Zn4Si3GeAs8 (C2)

Zn4Si3GeAs8 was built from ZnGeAs2 (I-42d) by rearranging the Zn and Ge atoms into a pattern of space group Ama2, then replacing 75% of the Ge by Si in an ordered pattern.

Method
We optimised the atoms and lattice with plane-wave r2SCAN in VASP, keeping the symmetry. For comparison we relaxed it with PBEsol (GPAW) and the machine-learned potential SevenNet-l3i5.

Computing times, on virtual CPUs of a shared Intel Xeon server
Method | k-points | One run
r2SCAN (VASP) | 5×5×4 | not given
PBEsol (GPAW) | 5×5×4 | 5.3 min on 6 CPUs
MGGAC (VASP) | 5×5×4 | not given
HSE06 (VASP) | 6×6×4 | not given
SevenNet-l3i5 | n/a | under 1 s on 1 CPU
One run is the wall time to compute the 16-atom cell from scratch, at fixed geometry with those k-points, plus any analysis of its bands, orbitals and charges, which differs between methods. HSE06 (VASP) takes its exact exchange from every second k-point along each axis.

The density of states is a broadened average over interpolated bands, and can be 20% or more from the value at the Fermi level itself.

Properties
Formation energy (eV/atom): r2SCAN gives −0.219, PBEsol gives −0.113, SevenNet-l3i5 gives −0.158
Volume per atom (Å³): r2SCAN gives 21.88, PBEsol gives 21.75, SevenNet-l3i5 gives 22.80
Bulk modulus (GPa): SevenNet-l3i5 gives 59
Density of states within 0.4 eV of E_F (states/eV per atom): r2SCAN gives 0.08, PBEsol gives 0.12

It has no band gap in r2SCAN.

Stability
At 0 K, SevenNet-l3i5 finds no imaginary vibration in a supercell of 64 atoms. Its r2SCAN energy of mixing from ZnGeAs2 and ZnSiAs2 in the Ama2 structure is −4 meV/atom.

Structure
data_Zn4Si3GeAs8
_symmetry_space_group_name_H-M 'C2'
_symmetry_Int_Tables_number 5
_cell_length_a 7.938
_cell_length_b 11.086
_cell_length_c 7.955
_cell_angle_alpha 90
_cell_angle_beta 90.02
_cell_angle_gamma 90
loop_
_atom_site_label
_atom_site_fract_x
_atom_site_fract_y
_atom_site_fract_z
Zn1 0.2338 0.2515 0.2523
Zn2 0 0.0073 0
Si1 0 0.4932 0.5
Si2 0.2335 0.2491 0.7484
Ge1 0 0.4915 0
Zn3 0 0.0071 0.5
As1 0.0052 0.6293 0.2562
As2 0.0066 0.1226 0.7499
As3 0.2511 0.3766 0.5075
As4 0.241 0.8713 0.0068